Orthorhombic Y3Ag2PdSi2Ge from first principles

This crystal was derived from Y3Ag3Si2Ge (P-62m) by replacing 33.3% of the Ag by Pd in an ordered pattern.

r2SCAN: meta-GGA DFT (VASP), gave the structure
PBEsol: plane-wave DFT (VASP), relaxed for itself
PET-OMat-S: machine-learned potential, relaxed for itself

Computing times, on virtual CPUs of a shared Intel Xeon server
Method | k-points | One run
r2SCAN (VASP) | 5×5×7 | not given
r2SCAN (GPAW) | 5×5×7 | 15 min on 8 CPUs
PBEsol (VASP) | 5×5×7 | not given
LAK (VASP) | 5×5×7 | not given
MS-B86bl (VASP) | 5×5×7 | not given
PET-OMat-S | n/a | under 1 s on 1 CPU
One run is the wall time to compute the 9-atom cell from scratch, at fixed geometry with those k-points, plus any analysis of its bands, orbitals and charges, which differs between methods.

The density of states is a broadened average over interpolated bands, and can be 20% or more from the value at the Fermi level itself.

{"space_group": "Amm2 (No. 38)", "abc_angstrom": [4.155, 12.326, 6.973], "angles": [90, 90, 90], "sites": [["Si", "4e", 0.5, 0.338, 0.0073], ["Ge", "2a", 0, 0, 0.9853], ["Y", "2a", 0, 0, 0.4216], ["Y", "4d", 0, 0.2908, 0.2941], ["Pd", "2b", 0.5, 0, 0.739], ["Ag", "4e", 0.5, 0.1271, 0.1257]]}

Method | Formation energy (eV/atom) | Volume per atom (Å³) | Bulk modulus (GPa) | Density of states within 0.4 eV of E_F (states/eV per atom)
r2SCAN | −0.782 | 19.84 | n/a | 0.36
PBEsol | −0.792 | 19.16 | n/a | 0.41
PET-OMat-S | −0.736 | 20.02 | 89 | n/a

It has no band gap in r2SCAN.

At 0 K, PET-OMat-S finds no imaginary vibration in a supercell of 36 atoms.